Tetragonal HfZrCu4 from first principles

This crystal was built from ScZrCu4 (P4/mmm) by replacing Sc by Hf.

How was it computed?
We optimised the atoms and lattice with plane-wave PBEsol, keeping the symmetry. For comparison we relaxed it with the machine-learned potential PET-OMat-S.

Computing times, on virtual CPUs of a shared AMD EPYC server
Method | k-points | One run
PBEsol | 12×12×5 | 36 s on 1 CPU
r2SCAN | 12×12×5 | 32 s on 1 CPU
HSE06 | 10×10×4 | 46 s on 6 CPUs
PET-OMat-S | n/a | under 1 s on 1 CPU
One run is the wall time to compute the 6-atom cell from scratch, at fixed geometry with those k-points, plus any analysis of its bands, orbitals and charges, which differs between methods.

PBEsol: This metal's shear constants change too much with the k-mesh or smearing to give. The plasma energy is the unscreened one, from the bands' slopes on the Fermi surface, which was sampled on a fine grid of its own, and not on the k-mesh. It is not the plasmon's energy, which is shifted by transitions between bands. Among metals that have been measured, Drude fits to optical data mostly come within 10% of such values for simple and noble metals. They are up to about 40% lower for transition metals and their compounds, and lower still for strongly correlated ones. The mean over directions is a root mean square, and can be far from the value in any one direction: here the values in the basal plane and along c differ by a factor of up to 1.7. Spin-orbit coupling can matter with Hf: in tests on metals with 5d elements, it lowered the plasma energy by 5% typically and 17% at most. The product ρλ of resistivity and mean free path follows from the Fermi surface alone, which was sampled on a fine grid of its own, and not on the k-mesh. It assumes one mean free path λ for all electrons, and gives neither ρ nor λ by itself. The smaller it is, the less resistivity a thin film's or wire's surfaces add. As a guide to real films it is rough: among metals that have been measured, fits to resistivity against thickness match it for some, and are larger for most, at times tenfold. The mean over directions is a harmonic one, and can be far from the value in any one direction: here the values in the basal plane and along c differ by a factor of up to 3.6. Spin-orbit coupling can matter with Hf: in tests on W and Pt, it raised ρλ by 10 to 25%.

Where are the atoms?
data_HfZrCu4
_symmetry_space_group_name_H-M 'P4/mmm'
_symmetry_Int_Tables_number 123
_cell_length_a 3.247
_cell_length_b 3.247
_cell_length_c 8.401
_cell_angle_alpha 90
_cell_angle_beta 90
_cell_angle_gamma 90
loop_
_atom_site_label
_atom_site_fract_x
_atom_site_fract_y
_atom_site_fract_z
Hf1 0 0 0
Cu1 0 0 0.3168
Cu2 0.5 0.5 0.1768
Zr1 0.5 0.5 0.5

What does the calculation predict?
Property | PBEsol | PET-OMat-S
Formation energy (eV/atom) | −0.132 | −0.134
Volume per atom (Å³) | 14.76 | 15.32
Drude plasma energy (mean over directions), in eV | 2.85 | n/a
Resistivity times mean free path, ρλ (mean over directions), in 10⁻¹⁶ Ω m² | 21.2 | n/a

It has no band gap in PBEsol. It has none in HSE06 either.

What is known of its stability?
At 0 K, PBEsol finds an imaginary vibration in a supercell of 192 atoms, which may only come from too few k-points.